Relaxed structures: NiPt

Films of NiPt with (10-10) faces were cut to different thicknesses. Each has the bulk's composition, and bare surfaces. Indices refer to the conventional cell of the ordered crystal (R-3m). On the cubic axes of the simpler crystal in which Ni and Pt aren't told apart, (10-10) is of the type {211}. The in-plane lattice was held at the bulk's, and all atoms relaxed.

The (10-10) surface of NiPt (R-3m), 3.9 Å film, spin-polarized, relaxed in PBEsol (VASP):
10
Lattice="12.5513 0 0 0 2.679 0 0 0 16.0934" pbc="T T F"
Pt 10.354 1.34 6.64
Ni 4.088 1.34 6.785
Pt 1.985 0 7.158
Ni 8.308 0 7.35
Ni 0 1.34 8.047
Pt 6.276 1.34 8.047
Ni 4.244 0 8.743
Pt 10.566 0 8.936
Ni 8.463 1.34 9.309
Pt 2.198 1.34 9.453

The (10-10) surface of NiPt (R-3m), 4.6 Å film, spin-polarized, relaxed in PBEsol (VASP):
12
Lattice="12.5513 0 0 0 2.679 0 0 0 16.8668" pbc="T T F"
Pt 10.406 1.34 6.739
Ni 4.072 1.34 6.75
Pt 2.037 0 7.258
Ni 8.375 0 7.378
Pt 6.28 1.34 7.772
Ni 12.534 1.34 8.075
Ni 4.201 0 8.792
Pt 10.455 0 9.095
Ni 8.36 1.34 9.489
Pt 2.147 1.34 9.609
Ni 0.112 0 10.117
Pt 6.329 0 10.128

The (10-10) surface of NiPt (R-3m), 5.4 Å film, spin-polarized, relaxed in PBEsol (VASP):
14
Lattice="12.5513 0 0 0 2.679 0 0 0 17.6402" pbc="T T F"
Pt 10.375 1.34 6.538
Ni 4.095 1.34 6.797
Pt 2.062 0 7.39
Ni 8.356 0 7.358
Pt 6.311 1.34 7.86
Ni 0.002 1.34 8.052
Ni 4.184 0 8.82
Pt 10.459 0 8.82
Ni 8.365 1.34 9.588
Pt 2.056 1.34 9.78
Ni 0.012 0 10.282
Pt 6.305 0 10.25
Ni 4.272 1.34 10.843
Pt 10.544 1.34 11.102

The (10-10) surface of NiPt (R-3m), 6.2 Å film, spin-polarized, relaxed in PBEsol (VASP):
16
Lattice="12.5513 0 0 0 2.679 0 0 0 18.4135" pbc="T T F"
Pt 10.327 1.34 6.599
Ni 4.122 1.34 6.81
Pt 2.038 0 7.204
Ni 8.333 0 7.448
Pt 6.277 1.34 7.989
Ni 12.526 1.34 7.964
Ni 4.192 0 8.827
Pt 10.535 0 8.893
Pt 2.016 1.34 9.521
Ni 8.36 1.34 9.587
Ni 0.025 0 10.449
Pt 6.274 0 10.424
Ni 4.218 1.34 10.965
Pt 10.513 1.34 11.21
Ni 8.43 0 11.603
Pt 2.224 0 11.815
